Relaxed structures: Pt5ZnAs

In Pt5ZnAs, one As atom in 4 was replaced by Al or P. All runs used one cell of 28 atoms, in which the atoms and the lattice relaxed.

Pt5ZnAs (P4/mmm), relaxed in r2SCAN:
{"group": "P4/mmm", "cell": {"a": 3.923, "c": 7.123}, "sites": [["As", "1b", 0, 0, 0.5], ["Pt", "1a", 0, 0, 0], ["Pt", "4i", 0, 0.5, 0.276], ["Zn", "1c", 0.5, 0.5, 0]]}

Pt5ZnAs (P4/mmm), relaxed in PBEsol:
{"group": "P4/mmm", "cell": {"a": 3.908, "c": 7.069}, "sites": [["As", "1b", 0, 0, 0.5], ["Pt", "1a", 0, 0, 0], ["Pt", "4i", 0, 0.5, 0.2762], ["Zn", "1c", 0.5, 0.5, 0]]}

Pt5ZnAs (P4/mmm), relaxed in r2SCAN+rVV10:
{"group": "P4/mmm", "cell": {"a": 3.909, "c": 7.095}, "sites": [["As", "1b", 0, 0, 0.5], ["Pt", "1a", 0, 0, 0], ["Pt", "4i", 0, 0.5, 0.2761], ["Zn", "1c", 0.5, 0.5, 0]]}

Pt5ZnAs (P4/mmm), relaxed in HSE06:
{"group": "P4/mmm", "cell": {"a": 3.92, "c": 7.082}, "sites": [["As", "1b", 0, 0, 0.5], ["Pt", "1a", 0, 0, 0], ["Pt", "4i", 0, 0.5, 0.2796], ["Zn", "1c", 0.5, 0.5, 0]]}

Al substituting for As in Pt5ZnAs (P4/mmm), 1 in 4, relaxed in r2SCAN:
{"group": "I4/mmm", "cell": {"a": 7.83, "c": 14.276}, "sites": [["Al", "2a", 0, 0, 0], ["As", "2b", 0, 0, 0.5], ["As", "4c", 0, 0.5, 0], ["Pt", "4d", 0, 0.5, 0.25], ["Pt", "4e", 0, 0, 0.2478], ["Pt", "16n", 0, 0.2494, 0.3868], ["Pt", "16n", 0, 0.2497, 0.1103], ["Zn", "8f", 0.25, 0.25, 0.25]]}

Al substituting for As in Pt5ZnAs (P4/mmm), 1 in 4, relaxed in PBEsol:
{"group": "I4/mmm", "cell": {"a": 7.8, "c": 14.176}, "sites": [["Al", "2a", 0, 0, 0], ["As", "2b", 0, 0, 0.5], ["As", "4c", 0, 0.5, 0], ["Pt", "4d", 0, 0.5, 0.25], ["Pt", "4e", 0, 0, 0.2482], ["Pt", "16n", 0, 0.2494, 0.3869], ["Pt", "16n", 0, 0.2498, 0.1108], ["Zn", "8f", 0.25, 0.25, 0.25]]}

Al substituting for As in Pt5ZnAs (P4/mmm), 1 in 4, relaxed in r2SCAN+rVV10:
{"group": "I4/mmm", "cell": {"a": 7.802, "c": 14.215}, "sites": [["Al", "2a", 0, 0, 0], ["As", "2b", 0, 0, 0.5], ["As", "4c", 0, 0.5, 0], ["Pt", "4d", 0, 0.5, 0.25], ["Pt", "4e", 0, 0, 0.2479], ["Pt", "16n", 0, 0.2494, 0.3869], ["Pt", "16n", 0, 0.2497, 0.1103], ["Zn", "8f", 0.25, 0.25, 0.25]]}

Al substituting for As in Pt5ZnAs (P4/mmm), 1 in 4, relaxed in HSE06:
{"group": "I4/mmm", "cell": {"a": 7.817, "c": 14.236}, "sites": [["Al", "2a", 0, 0, 0], ["As", "2b", 0, 0, 0.5], ["As", "4c", 0, 0.5, 0], ["Pt", "4d", 0, 0.5, 0.25], ["Pt", "4e", 0, 0, 0.2484], ["Pt", "16n", 0, 0.2494, 0.3888], ["Pt", "16n", 0, 0.25, 0.1094], ["Zn", "8f", 0.25, 0.25, 0.25]]}

P substituting for As in Pt5ZnAs (P4/mmm), 1 in 4, relaxed in r2SCAN:
{"group": "I4/mmm", "cell": {"a": 7.837, "c": 14.126}, "sites": [["As", "2b", 0, 0, 0.5], ["As", "4c", 0, 0.5, 0], ["P", "2a", 0, 0, 0], ["Pt", "4d", 0, 0.5, 0.25], ["Pt", "4e", 0, 0, 0.2485], ["Pt", "16n", 0, 0.2466, 0.1072], ["Pt", "16n", 0, 0.2503, 0.3875], ["Zn", "8f", 0.25, 0.25, 0.25]]}

P substituting for As in Pt5ZnAs (P4/mmm), 1 in 4, relaxed in PBEsol:
{"group": "I4/mmm", "cell": {"a": 7.81, "c": 14.017}, "sites": [["As", "2b", 0, 0, 0.5], ["As", "4c", 0, 0.5, 0], ["P", "2a", 0, 0, 0], ["Pt", "4d", 0, 0.5, 0.25], ["Pt", "4e", 0, 0, 0.2485], ["Pt", "16n", 0, 0.2466, 0.1072], ["Pt", "16n", 0, 0.2503, 0.3876], ["Zn", "8f", 0.25, 0.25, 0.25]]}

P substituting for As in Pt5ZnAs (P4/mmm), 1 in 4, relaxed in r2SCAN+rVV10:
{"group": "I4/mmm", "cell": {"a": 7.808, "c": 14.072}, "sites": [["As", "2b", 0, 0, 0.5], ["As", "4c", 0, 0.5, 0], ["P", "2a", 0, 0, 0], ["Pt", "4d", 0, 0.5, 0.25], ["Pt", "4e", 0, 0, 0.2485], ["Pt", "16n", 0, 0.2467, 0.1073], ["Pt", "16n", 0, 0.2503, 0.3876], ["Zn", "8f", 0.25, 0.25, 0.25]]}

P substituting for As in Pt5ZnAs (P4/mmm), 1 in 4, relaxed in HSE06:
{"group": "I4/mmm", "cell": {"a": 7.824, "c": 14.078}, "sites": [["As", "2b", 0, 0, 0.5], ["As", "4c", 0, 0.5, 0], ["P", "2a", 0, 0, 0], ["Pt", "4d", 0, 0.5, 0.25], ["Pt", "4e", 0, 0, 0.249], ["Pt", "16n", 0, 0.2464, 0.1062], ["Pt", "16n", 0, 0.2505, 0.3894], ["Zn", "8f", 0.25, 0.25, 0.25]]}
